Relaxed structures: HfC

In HfC, one C atom in 16 (site 2 of 2) was replaced by B, N or P. All runs used one cell of 32 atoms, in which the atoms and the lattice relaxed.

B substituting for C (site 2 of 2) in HfC (P63mc), 1 in 16, relaxed in PBE:
{"group": "P3m1", "cell": {"a": 7.643, "c": 9.596}, "sites": [["B", "1a", 0, 0, 0.5304], ["C", "1a", 0, 0, 0.0308], ["C", "1b", "1/3", "2/3", 0.2678], ["C", "1c", "2/3", "1/3", 0.7663], ["C", "3d", 0, 0.5, 0.0309], ["C", "3d", 0.1675, 0.335, 0.7676], ["C", "3d", 0.3353, 0.1676, 0.2649], ["C", "3d", 0.5004, 0.0009, 0.5304], ["Hf", "1a", 0, 0, 0.2848], ["Hf", "1a", 0, 0, 0.7869], ["Hf", "1b", "1/3", "2/3", 0.0413], ["Hf", "1c", "2/3", "1/3", 0.5414], ["Hf", "3d", 0.1705, 0.341, 0.5416], ["Hf", "3d", 0.3333, 0.1667, 0.0409], ["Hf", "3d", 0.5001, 0.0001, 0.7865], ["Hf", "3d", 0.5006, 0.0012, 0.2845]]}

N substituting for C (site 2 of 2) in HfC (P63mc), 1 in 16, relaxed in PBE:
{"group": "P3m1", "cell": {"a": 7.315, "c": 10.818}, "sites": [["C", "1a", 0, 0, 0.0163], ["C", "1b", "1/3", "2/3", 0.2531], ["C", "1c", "2/3", "1/3", 0.7521], ["C", "3d", 0.0003, 0.5001, 0.0075], ["C", "3d", 0.0025, 0.5013, 0.5127], ["C", "3d", 0.1641, 0.3282, 0.7511], ["C", "3d", 0.3343, 0.1672, 0.2547], ["Hf", "1a", 0, 0, 0.3], ["Hf", "1a", 0, 0, 0.8129], ["Hf", "1b", "1/3", "2/3", 0.0554], ["Hf", "1c", "2/3", "1/3", 0.5559], ["Hf", "3d", 0.0014, 0.5007, 0.3068], ["Hf", "3d", 0.1643, 0.3287, 0.555], ["Hf", "3d", 0.3359, 0.1679, 0.0566], ["Hf", "3d", 0.5002, 0.0005, 0.8035], ["N", "1a", 0, 0, 0.5027]]}

P substituting for C (site 2 of 2) in HfC (P63mc), 1 in 16, relaxed in PBE:
{"group": "P3m1", "cell": {"a": 7.426, "c": 10.846}, "sites": [["C", "1a", 0, 0, 0.0231], ["C", "1b", "1/3", "2/3", 0.2533], ["C", "1c", "2/3", "1/3", 0.7558], ["C", "3d", 0.002, 0.501, 0.0115], ["C", "3d", 0.1674, 0.3347, 0.7594], ["C", "3d", 0.3381, 0.169, 0.248], ["C", "3d", 0.5019, 0.0037, 0.5082], ["Hf", "1a", 0, 0, 0.2693], ["Hf", "1a", 0, 0, 0.8097], ["Hf", "1b", "1/3", "2/3", 0.0563], ["Hf", "1c", "2/3", "1/3", 0.5574], ["Hf", "3d", 0.1832, 0.3663, 0.5634], ["Hf", "3d", 0.3396, 0.1698, 0.0522], ["Hf", "3d", 0.5005, 0.001, 0.3015], ["Hf", "3d", 0.5013, 0.0026, 0.8101], ["P", "1a", 0, 0, 0.5042]]}
